Relaxed structures: Co2CuAl3

Biaxial strain was applied to Co2CuAl3 in the (001) plane. Positive strain is tensile. Indices refer to the conventional cell of the ordered crystal (C2/m). The atoms and the rest of the lattice relaxed, so that the only stress is the imposed one.

Co2CuAl3 (C2/m), -1.2% biaxial strain in the (001) plane, spin-polarized, relaxed in PBE (VASP):
{"group": "C2/m", "cell": {"a": 10.979, "b": 2.706, "c": 5.107, "beta": 97.07}, "sites": [["Al", "2b", 0, 0.5, 0], ["Al", "4i", 0.1735, 0, 0.3265], ["Co", "4i", 0.166, 0, 0.8372], ["Cu", "2d", 0, 0.5, 0.5]]}

Co2CuAl3 (C2/m), -2.4% biaxial strain in the (001) plane, spin-polarized, relaxed in PBE (VASP):
{"group": "C2/m", "cell": {"a": 10.846, "b": 2.673, "c": 5.159, "beta": 97.17}, "sites": [["Al", "2b", 0, 0.5, 0], ["Al", "4i", 0.1731, 0, 0.3267], ["Co", "4i", 0.1664, 0, 0.8386], ["Cu", "2d", 0, 0.5, 0.5]]}

Co2CuAl3 (C2/m), -3.6% biaxial strain in the (001) plane, spin-polarized, relaxed in PBE (VASP):
{"group": "C2/m", "cell": {"a": 10.713, "b": 2.64, "c": 5.226, "beta": 97.33}, "sites": [["Al", "2b", 0, 0.5, 0], ["Al", "4i", 0.173, 0, 0.3267], ["Co", "4i", 0.1667, 0, 0.8405], ["Cu", "2d", 0, 0.5, 0.5]]}

Co2CuAl3 (C2/m), -3.6% biaxial strain in the (001) plane, other dimensions held, spin-polarized, relaxed in PBE (VASP):
{"group": "C2/m", "cell": {"a": 10.712, "b": 2.64, "c": 5.06, "beta": 96.76}, "sites": [["Al", "2b", 0, 0.5, 0], ["Al", "4i", 0.1725, 0, 0.3276], ["Co", "4i", 0.1662, 0, 0.8373], ["Cu", "2d", 0, 0.5, 0.5]]}
